Sr2HfRuO6 (I4/m)

The starting structure is that of SrRuO3 (I4/mcm), with 1/2 of the Ru replaced by Hf in one ordered arrangement.

LDA: plane-wave DFT (Quantum ESPRESSO), gave the structure
SevenNet-l3i5: machine-learned potential, relaxed for itself
r2SCAN: meta-GGA DFT (VASP), at the LDA geometry
PBE: plane-wave DFT (GPAW), at the LDA geometry

Computing times, on virtual CPUs of a shared server
Method | k-points | One run
LDA (Quantum ESPRESSO) | 8×8×8 | 1.9 min on 16 CPUs
PBE (GPAW) | 8×8×8 | not given
r2SCAN (VASP) | 8×8×8 | not given
SevenNet-l3i5 | n/a | under 1 s on 1 CPU
One run is the wall time to compute the 10-atom cell from scratch, at fixed geometry with those k-points, plus any analysis of its bands, orbitals and charges, which differs between methods.

The density of states is a broadened average over interpolated bands, and can be 20% or more from the value at the Fermi level itself. LDA often misses the gap of magnetic compounds like this one. The spins were started parallel, and another order may lie lower.

The crystal is tetragonal (I4/m). Its primitive cell in extended XYZ format, in Å:
10
Lattice="-2.7791 2.7791 3.9901 2.7791 -2.7791 3.9901 2.7791 2.7791 -3.9901" pbc="T T T"
O 1.655 -1.179 3.99
O 1.179 1.655 3.99
O 1.6 1.124 0
O 1.124 3.958 0
O 0 0 1.958
O 0 0 6.022
Sr 0 2.779 1.995
Sr 2.779 0 1.995
Ru 0 0 0
Hf 0 0 3.99

Property | LDA | SevenNet-l3i5 | r2SCAN | PBE
Formation energy (eV/atom) | −2.977 | −2.582 | n/a | n/a
Density of states within 0.4 eV of E_F (states/eV per atom) | 0.34 | n/a | 0.23 | 0.28

At 0 K, SevenNet-l3i5 finds it unstable, with imaginary vibration at the zone centre (down to 46i cm⁻¹).